Relaxed structures: Ga2PAs

The amount of Se in Ga2PAs was varied, by putting it in place of one P atom (site 2 of 4) in cells of 32 and 16 atoms. In each cell the atoms and the lattice relaxed.

Ga2PAs (Pm), relaxed in HSE06:
{"group": "Pm", "cell": {"a": 6.823, "b": 3.943, "c": 13.07, "beta": 100.07}, "sites": [["As", "1a", 0.4361, 0, 0.3106], ["As", "1a", 0.9396, 0, 0.8146], ["As", "1b", 0.4363, 0.5, 0.814], ["As", "1b", 0.6885, 0.5, 0.5614], ["Ga", "1a", 0.0022, 0, 0.0047], ["Ga", "1a", 0.2483, 0, 0.7452], ["Ga", "1a", 0.493, 0, 0.5003], ["Ga", "1a", 0.7566, 0, 0.2496], ["Ga", "1b", 0.0056, 0.5, 0.4964], ["Ga", "1b", 0.2426, 0.5, 0.247], ["Ga", "1b", 0.5015, 0.5, 0.006], ["Ga", "1b", 0.7503, 0.5, 0.7508], ["P", "1a", 0.185, 0, 0.56], ["P", "1a", 0.6895, 0, 0.0647], ["P", "1b", 0.1866, 0.5, 0.0636], ["P", "1b", 0.9382, 0.5, 0.3111]]}

Se substituting for P (site 2 of 4) in Ga2PAs (Pm), 12.5% Se, relaxed in r2SCAN:
32
Lattice="0 -7.9384 0 6.8484 3.9692 0.0026 -2.2779 3.9692 12.8798" pbc="T T T"
Ga 0.005 -3.974 0.062
Ga 3.422 -1.985 0.052
Ga 0.005 0.005 0.062
Ga 3.417 1.985 0.081
P 1.13 -5.954 0.802
P 4.571 -3.964 0.804
P 1.131 -1.985 0.787
P 4.571 -0.005 0.804
Ga 1.097 -5.954 3.149
Ga 1.233 -1.985 3.121
Ga 4.551 -3.843 3.155
Ga 4.551 -0.126 3.155
As 2.268 -3.985 4.013
P 5.733 -1.985 4.017
As 2.268 0.016 4.013
Se 5.713 1.985 4.006
Ga -1.098 1.985 6.41
Ga 2.243 -3.959 6.463
Ga 2.243 -0.011 6.463
Ga -1.087 -1.985 6.561
P 0.002 -3.986 7.226
As 3.437 -1.985 7.246
P 0.002 0.017 7.226
As 3.414 1.985 7.243
Ga 0.006 -3.969 9.614
Ga 0.006 -0.001 9.614
Ga 3.429 1.985 9.689
Ga 3.429 5.954 9.693
As 1.133 -1.985 10.485
As 4.578 0.001 10.493
As 1.131 1.985 10.47
As 4.578 3.969 10.493

Se substituting for P (site 2 of 4) in Ga2PAs (Pm), 12.5% Se, relaxed in PBEsol:
32
Lattice="0 -7.923 0 6.8371 3.9615 0.0031 -2.2731 3.9615 12.852" pbc="T T T"
Ga 0.005 -3.966 0.063
Ga 3.416 -1.981 0.058
Ga 0.005 0.005 0.063
Ga 3.412 1.981 0.082
P 1.128 -5.942 0.797
P 4.564 -3.957 0.801
P 1.129 -1.981 0.782
P 4.564 -0.004 0.801
Ga 1.093 -5.942 3.137
Ga 4.545 -3.838 3.149
Ga 1.229 -1.981 3.114
Ga 4.545 -0.123 3.149
As 2.264 -3.98 4.007
P 5.726 -1.981 4.01
As 2.264 0.018 4.007
Se 5.704 1.981 3.998
Ga -1.093 1.981 6.395
Ga 2.238 -3.95 6.452
Ga -1.084 -1.981 6.544
Ga 2.238 -0.012 6.452
P 0.001 -3.979 7.21
As 3.435 -1.981 7.232
P 0.001 0.018 7.21
As 3.408 1.981 7.228
Ga 0.007 -3.961 9.591
Ga 0.007 -0.001 9.591
Ga 3.423 1.981 9.669
Ga 3.424 5.942 9.675
As 1.131 -1.981 10.463
As 4.573 0.001 10.472
As 1.129 1.981 10.451
As 4.573 3.961 10.472

Se substituting for P (site 2 of 4) in Ga2PAs (Pm), 12.5% Se, relaxed in HSE06:
32
Lattice="0 -7.9376 0 6.86 3.9688 -0.0006 -2.2877 3.9688 12.9085" pbc="T T T"
Ga 0.004 -3.972 0.063
Ga 3.424 -1.984 0.052
Ga 0.004 0.004 0.063
Ga 3.426 1.984 0.078
P 1.135 -5.953 0.811
P 4.577 -3.961 0.807
P 1.136 -1.984 0.792
P 4.577 -0.008 0.807
Ga 1.235 -1.984 3.129
Ga 1.097 -5.953 3.167
Ga 4.55 -3.835 3.16
Ga 4.55 -0.134 3.16
As 2.272 -3.982 4.021
P 5.739 -1.984 4.021
As 2.272 0.013 4.021
Se 5.721 1.984 4.011
Ga -1.098 1.984 6.421
Ga 2.242 -3.959 6.475
Ga 2.242 -0.01 6.475
Ga -1.095 -1.984 6.566
P -0.002 -3.982 7.241
P -0.002 0.013 7.241
As 3.444 -1.984 7.26
As 3.42 1.984 7.257
Ga 0 -3.968 9.63
Ga 0 -0.001 9.63
Ga 3.43 1.984 9.703
Ga 3.431 5.953 9.714
As 1.131 -1.984 10.507
As 4.584 0.002 10.514
As 1.13 1.984 10.489
As 4.584 3.967 10.514

Se substituting for P (site 2 of 4) in Ga2PAs (Pm), 25% Se, relaxed in r2SCAN:
16
Lattice="0 -3.9904 0 -6.8647 0 -0.0084 2.2723 0 -12.9668" pbc="T T T"
Ga -1.166 -1.995 -12.923
Ga -4.588 0 -12.925
P -3.459 -1.995 -12.191
P -0.021 0 -12.194
Ga -3.355 -1.995 -9.858
Ga -0.086 0 -9.856
Se 1.139 -1.995 -8.918
As -2.33 0 -8.921
Ga -2.331 0 -6.45
Ga -5.669 -1.995 -6.34
As -1.158 -1.995 -5.664
P -4.567 0 -5.679
Ga -4.571 0 -3.29
Ga -1.151 -1.995 -3.207
As -3.454 -1.995 -2.43
As 0.005 0 -2.411

Se substituting for P (site 2 of 4) in Ga2PAs (Pm), 25% Se, relaxed in PBEsol:
16
Lattice="0 -3.9811 0 -6.8513 0 -0.0094 2.2659 0 -12.9393" pbc="T T T"
Ga -1.165 -1.991 -12.892
Ga -4.581 0 -12.897
P -3.454 -1.991 -12.169
P -0.022 0 -12.172
Ga -3.353 -1.991 -9.839
Ga -0.088 0 -9.837
Se 1.137 -1.991 -8.899
As -2.329 0 -8.897
Ga -2.329 0 -6.433
Ga -5.657 -1.991 -6.334
As -1.156 -1.991 -5.65
P -4.559 0 -5.67
Ga -4.562 0 -3.288
Ga -1.149 -1.991 -3.197
As -3.449 -1.991 -2.423
As 0.007 0 -2.405

Se substituting for P (site 2 of 4) in Ga2PAs (Pm), 25% Se, relaxed in HSE06:
16
Lattice="0 -4.0551 0 -6.8291 0 0.0173 2.3091 0 -12.9253" pbc="T T T"
Ga -1.106 -2.028 -12.852
Ga -4.512 0 -12.854
P -3.41 -2.028 -12.14
P 0.016 0 -12.145
Ga -3.289 -2.028 -9.804
Ga -0.022 0 -9.8
Se 1.163 -2.028 -8.898
As -2.284 0 -8.885
Ga -2.296 0 -6.413
Ga -5.608 -2.028 -6.28
As -1.145 -2.028 -5.655
P -4.542 0 -5.654
Ga -4.529 0 -3.257
Ga -1.126 -2.028 -3.192
As -3.431 -2.028 -2.404
As 0.009 0 -2.41
